Relaxed structures: LaLuSc2O6

Biaxial strain was applied to LaLuSc2O6 in the (0001) plane. Positive strain is tensile. Indices refer to the conventional cell of the ordered crystal (P-3m1). The atoms and the rest of the lattice relaxed, so that the only stress is the imposed one.

LaLuSc2O6 (P-3m1), unstable to distortion according to a learned potential, relaxed in PBE (VASP):
{"group": "P-3m1", "cell": {"a": 3.655, "c": 12.417}, "sites": [["La", "1b", 0, 0, 0.5], ["Lu", "1a", 0, 0, 0], ["O", "2c", 0, 0, 0.2397], ["O", "2d", "1/3", "2/3", 0.0763], ["O", "2d", "1/3", "2/3", 0.4084], ["Sc", "2d", "1/3", "2/3", 0.241]]}

LaLuSc2O6 (P-3m1), -0.5% biaxial strain in the (0001) plane, relaxed in r2SCAN (VASP):
{"group": "P-3m1", "cell": {"a": 3.622, "c": 12.387}, "sites": [["La", "1b", 0, 0, 0.5], ["Lu", "1a", 0, 0, 0], ["O", "2c", 0, 0, 0.2386], ["O", "2d", "1/3", "2/3", 0.0758], ["O", "2d", "1/3", "2/3", 0.4073], ["Sc", "2d", "1/3", "2/3", 0.2402]]}

LaLuSc2O6 (P-3m1), -0.5% biaxial strain in the (0001) plane, relaxed in PBE (VASP):
{"group": "P-3m1", "cell": {"a": 3.637, "c": 12.482}, "sites": [["La", "1b", 0, 0, 0.5], ["Lu", "1a", 0, 0, 0], ["O", "2c", 0, 0, 0.24], ["O", "2d", "1/3", "2/3", 0.0768], ["O", "2d", "1/3", "2/3", 0.4079], ["Sc", "2d", "1/3", "2/3", 0.2412]]}

LaLuSc2O6 (P-3m1), +0.5% biaxial strain in the (0001) plane, relaxed in r2SCAN (VASP):
{"group": "P-3m1", "cell": {"a": 3.658, "c": 12.256}, "sites": [["La", "1b", 0, 0, 0.5], ["Lu", "1a", 0, 0, 0], ["O", "2c", 0, 0, 0.2378], ["O", "2d", "1/3", "2/3", 0.0747], ["O", "2d", "1/3", "2/3", 0.4082], ["Sc", "2d", "1/3", "2/3", 0.2398]]}

LaLuSc2O6 (P-3m1), +0.5% biaxial strain in the (0001) plane, relaxed in PBE (VASP):
{"group": "P-3m1", "cell": {"a": 3.673, "c": 12.353}, "sites": [["La", "1b", 0, 0, 0.5], ["Lu", "1a", 0, 0, 0], ["O", "2c", 0, 0, 0.2393], ["O", "2d", "1/3", "2/3", 0.0757], ["O", "2d", "1/3", "2/3", 0.4088], ["Sc", "2d", "1/3", "2/3", 0.2409]]}

LaLuSc2O6 (P-3m1), +1% biaxial strain in the (0001) plane, relaxed in r2SCAN (VASP):
{"group": "P-3m1", "cell": {"a": 3.677, "c": 12.192}, "sites": [["La", "1b", 0, 0, 0.5], ["Lu", "1a", 0, 0, 0], ["O", "2c", 0, 0, 0.2374], ["O", "2d", "1/3", "2/3", 0.0741], ["O", "2d", "1/3", "2/3", 0.4087], ["Sc", "2d", "1/3", "2/3", 0.2396]]}

LaLuSc2O6 (P-3m1), +1% biaxial strain in the (0001) plane, relaxed in PBE (VASP):
{"group": "P-3m1", "cell": {"a": 3.691, "c": 12.287}, "sites": [["La", "1b", 0, 0, 0.5], ["Lu", "1a", 0, 0, 0], ["O", "2c", 0, 0, 0.2388], ["O", "2d", "1/3", "2/3", 0.0751], ["O", "2d", "1/3", "2/3", 0.4092], ["Sc", "2d", "1/3", "2/3", 0.2406]]}

LaLuSc2O6 (P-3m1), +1% biaxial strain in the (0001) plane, other dimensions held, relaxed in r2SCAN (VASP):
{"group": "P-3m1", "cell": {"a": 3.677, "c": 12.321}, "sites": [["La", "1b", 0, 0, 0.5], ["Lu", "1a", 0, 0, 0], ["O", "2c", 0, 0, 0.2378], ["O", "2d", "1/3", "2/3", 0.0748], ["O", "2d", "1/3", "2/3", 0.4082], ["Sc", "2d", "1/3", "2/3", 0.2398]]}

LaLuSc2O6 (P-3m1), +1% biaxial strain in the (0001) plane, other dimensions held, relaxed in PBE (VASP):
{"group": "P-3m1", "cell": {"a": 3.691, "c": 12.417}, "sites": [["La", "1b", 0, 0, 0.5], ["Lu", "1a", 0, 0, 0], ["O", "2c", 0, 0, 0.2393], ["O", "2d", "1/3", "2/3", 0.0759], ["O", "2d", "1/3", "2/3", 0.4088], ["Sc", "2d", "1/3", "2/3", 0.2409]]}
